Relaxed structures: Sc4C2F

One point defect at a time was put into Sc4C2F: C vacancy; Sc vacancy (6-fold site); F interstitial. The perfect cell has 28 atoms. Its lattice was held, and the atoms relaxed.

Sc4C2F (R-3m), relaxed in r2SCAN:
{"group": "R-3m", "cell": {"a": 3.317, "c": 33.192}, "sites": [["C", "6c", 0, 0, 0.4145], ["F", "3a", 0, 0, 0], ["Sc", "6c", 0, 0, 0.1207], ["Sc", "6c", 0, 0, 0.2855]]}

A neutral C vacancy in Sc4C2F (R-3m), 28-atom cell, relaxed in r2SCAN:
{"group": "R3m", "cell": {"a": 6.633, "c": 33.192}, "sites": [["C", "3a", 0, 0, 0.0854], ["C", "9b", 0, 0.5, 0.0854], ["C", "9b", 0.0019, 0.5009, 0.9145], ["F", "3a", 0, 0, 0.5012], ["F", "9b", 0.0139, 0.507, 0.5], ["Sc", "3a", 0, 0, 0.2146], ["Sc", "3a", 0, 0, 0.3793], ["Sc", "3a", 0, 0, 0.6208], ["Sc", "3a", 0, 0, 0.7856], ["Sc", "9b", 0.0004, 0.5002, 0.7853], ["Sc", "9b", 0.0009, 0.5005, 0.3789], ["Sc", "9b", 0.0135, 0.5067, 0.2139], ["Sc", "9b", 0.1713, 0.3427, 0.9549]]}

A neutral C vacancy in Sc4C2F (R-3m), 28-atom cell, relaxed in PBEsol:
{"group": "R3m", "cell": {"a": 6.567, "c": 33.025}, "sites": [["C", "3a", 0, 0, 0.4148], ["C", "9b", 0.1668, 0.3335, 0.7483], ["C", "9b", 0.1675, 0.3351, 0.9185], ["F", "3a", 0, 0, 0.9988], ["F", "9b", 0.1755, 0.351, 0.3331], ["Sc", "3a", 0, 0, 0.1205], ["Sc", "3a", 0, 0, 0.286], ["Sc", "3a", 0, 0, 0.7142], ["Sc", "3a", 0, 0, 0.8795], ["Sc", "9b", 0.0091, 0.5046, 0.879], ["Sc", "9b", 0.1667, 0.3334, 0.0476], ["Sc", "9b", 0.167, 0.334, 0.454], ["Sc", "9b", 0.1732, 0.3464, 0.6198]]}

A neutral Sc vacancy (6-fold site) in Sc4C2F (R-3m), 28-atom cell, relaxed in r2SCAN:
{"group": "R3m", "cell": {"a": 6.633, "c": 33.192}, "sites": [["C", "3a", 0, 0, 0.4137], ["C", "3a", 0, 0, 0.586], ["C", "9b", 0.0201, 0.5101, 0.583], ["C", "9b", 0.1679, 0.3359, 0.7475], ["F", "3a", 0, 0, 0.9986], ["F", "9b", 0.1835, 0.3669, 0.3357], ["Sc", "3a", 0, 0, 0.1193], ["Sc", "3a", 0, 0, 0.7133], ["Sc", "3a", 0, 0, 0.8786], ["Sc", "9b", 0.0126, 0.5063, 0.8838], ["Sc", "9b", 0.1667, 0.3333, 0.4527], ["Sc", "9b", 0.1681, 0.3363, 0.0461], ["Sc", "9b", 0.1691, 0.3382, 0.6193]]}

A neutral Sc vacancy (6-fold site) in Sc4C2F (R-3m), 28-atom cell, relaxed in PBEsol:
{"group": "R3m", "cell": {"a": 6.567, "c": 33.025}, "sites": [["C", "3a", 0, 0, 0.4141], ["C", "3a", 0, 0, 0.5859], ["C", "9b", 0.0023, 0.5011, 0.5855], ["C", "9b", 0.1764, 0.3528, 0.7505], ["F", "3a", 0, 0, 0.0016], ["F", "9b", 0.0302, 0.5151, 0.9977], ["Sc", "3a", 0, 0, 0.1212], ["Sc", "3a", 0, 0, 0.2869], ["Sc", "3a", 0, 0, 0.8809], ["Sc", "9b", 0.0031, 0.5015, 0.2874], ["Sc", "9b", 0.0045, 0.5022, 0.7136], ["Sc", "9b", 0.1668, 0.3336, 0.2141], ["Sc", "9b", 0.1724, 0.3448, 0.4496]]}

A neutral F interstitial in Sc4C2F (R-3m), 28-atom cell, relaxed in r2SCAN:
{"group": "R3m", "cell": {"a": 6.633, "c": 33.192}, "sites": [["C", "3a", 0, 0, 0.6756], ["C", "3a", 0, 0, 0.8483], ["C", "9b", 0.0026, 0.5013, 0.8447], ["C", "9b", 0.167, 0.334, 0.0068], ["F", "3a", 0, 0, 0.0765], ["F", "3a", 0, 0, 0.4355], ["F", "9b", 0.059, 0.5295, 0.4373], ["Sc", "3a", 0, 0, 0.1427], ["Sc", "3a", 0, 0, 0.3724], ["Sc", "3a", 0, 0, 0.5494], ["Sc", "3a", 0, 0, 0.9669], ["Sc", "9b", 0.1682, 0.3363, 0.8835], ["Sc", "9b", 0.1688, 0.3377, 0.3022], ["Sc", "9b", 0.1691, 0.3382, 0.4778], ["Sc", "9b", 0.1716, 0.3431, 0.7075]]}

A neutral F interstitial in Sc4C2F (R-3m), 28-atom cell, relaxed in PBEsol:
{"group": "R3m", "cell": {"a": 6.567, "c": 33.025}, "sites": [["C", "3a", 0, 0, 0.0953], ["C", "3a", 0, 0, 0.9217], ["C", "9b", 0.0005, 0.5002, 0.0974], ["C", "9b", 0.168, 0.336, 0.2584], ["F", "3a", 0, 0, 0.3347], ["F", "3a", 0, 0, 0.6942], ["F", "9b", 0.1955, 0.3911, 0.6662], ["Sc", "3a", 0, 0, 0.2206], ["Sc", "3a", 0, 0, 0.3979], ["Sc", "3a", 0, 0, 0.6275], ["Sc", "3a", 0, 0, 0.8037], ["Sc", "9b", 0.003, 0.5015, 0.2199], ["Sc", "9b", 0.0042, 0.5021, 0.8018], ["Sc", "9b", 0.0045, 0.5022, 0.6257], ["Sc", "9b", 0.0096, 0.5048, 0.3963]]}
